Relaxed structures: Zn5S2Te3

Films of Zn5S2Te3 with (11-20) faces were cut to different thicknesses. Each has the bulk's composition, and bare surfaces. Indices refer to the conventional cell of the ordered crystal (R3m). On the cubic axes of the simpler crystal in which S and Te aren't told apart, (11-20) is of the type {110}. The in-plane lattice was held at the bulk's, and all atoms relaxed.

The (11-20) surface of Zn5S2Te3 (R3m), 4.1 Å film, relaxed in PBEsol:
20
Lattice="16.8922 0 0 -0.9942 7.028 0 0 0 15.049" pbc="T T F"
Te 10.757 0.388 6.13
Te 3.82 1.912 6.139
Te 13.797 3.452 6.105
S 6.791 4.665 6.629
S -0.153 6.206 6.63
Zn 11.573 2.627 7.138
Zn 1.571 1.251 7.213
Zn 7.516 6.742 7.204
Zn 4.697 4.061 7.257
Zn 14.65 5.593 7.273
Zn 5.194 0.547 7.792
Zn 15.147 2.079 7.776
Zn 8.013 3.228 7.845
Zn 1.074 4.765 7.836
Zn 11.075 6.141 7.911
S 7.288 1.151 8.42
S 0.344 2.692 8.419
Te 10.26 3.902 8.919
Te 3.323 5.426 8.91
Te 13.3 6.966 8.944

The (11-20) surface of Zn5S2Te3 (R3m), 6.1 Å film, relaxed in PBEsol:
30
Lattice="16.8922 0 0 -0.9942 7.028 0 0 0 17.098" pbc="T T F"
Te 10.759 0.293 6.192
Te 3.952 1.719 6.216
Te 14.081 3.158 6.185
S 6.896 4.626 6.6
S -0.018 6.107 6.601
Zn 11.652 2.612 6.826
Zn 4.745 4.038 6.902
Zn 14.723 5.517 6.909
Zn 1.564 1.235 7.065
Zn 7.399 6.804 7.061
Zn 4.923 0.925 8.549
S 7.277 1.172 8.549
Zn 14.976 2.367 8.549
S 0.436 2.632 8.549
Zn 7.664 3.577 8.549
Te 10.28 3.943 8.549
Zn 0.737 5.052 8.549
Te 3.336 5.402 8.549
Zn 10.644 6.541 8.549
Te 13.276 6.864 8.549
Zn 1.564 1.235 10.033
Zn 7.399 6.804 10.037
Zn 4.745 4.038 10.196
Zn 14.723 5.517 10.189
Zn 11.652 2.612 10.272
S 6.896 4.626 10.498
S -0.018 6.107 10.497
Te 10.759 0.293 10.906
Te 3.952 1.719 10.882
Te 14.081 3.158 10.913

The (11-20) surface of Zn5S2Te3 (R3m), 8.2 Å film, relaxed in PBEsol:
40
Lattice="16.8922 0 0 -0.9942 7.028 0 0 0 19.1471" pbc="T T F"
Te 10.758 0.285 6.094
Te 3.92 1.74 6.116
Te 14.036 3.184 6.059
S 6.877 4.619 6.689
S 0.04 6.084 6.696
Zn 11.661 2.562 6.869
Zn 4.736 3.983 7.009
Zn 14.787 5.448 6.984
Zn 1.629 1.212 7.201
Zn 7.485 6.771 7.184
Zn 5.021 0.852 8.312
Zn 15.006 2.304 8.318
Zn 10.8 6.446 8.316
Zn 7.676 3.516 8.543
S 7.331 1.125 8.614
S 0.43 2.594 8.605
Te 10.288 3.896 8.591
Zn 0.783 4.986 8.575
Te 13.387 6.815 8.617
Te 3.386 5.372 8.666
Te 3.883 1.858 10.481
Te 13.884 3.301 10.53
S 6.834 4.639 10.533
S -0.067 6.108 10.543
Zn 8.173 0.002 10.604
Te 10.785 0.382 10.556
Zn 1.28 1.472 10.572
Zn 11.297 2.932 10.831
Zn 4.524 4.366 10.835
Zn 14.509 5.818 10.829
Zn 1.132 4.726 11.946
Zn 7.983 3.257 11.963
Zn 5.233 0.469 12.138
Zn 15.284 1.934 12.163
Zn 11.164 6.076 12.278
S 7.374 1.105 12.458
S 0.537 2.57 12.451
Te 3.423 5.254 13.031
Te 10.26 3.799 13.053
Te 13.539 6.698 13.088
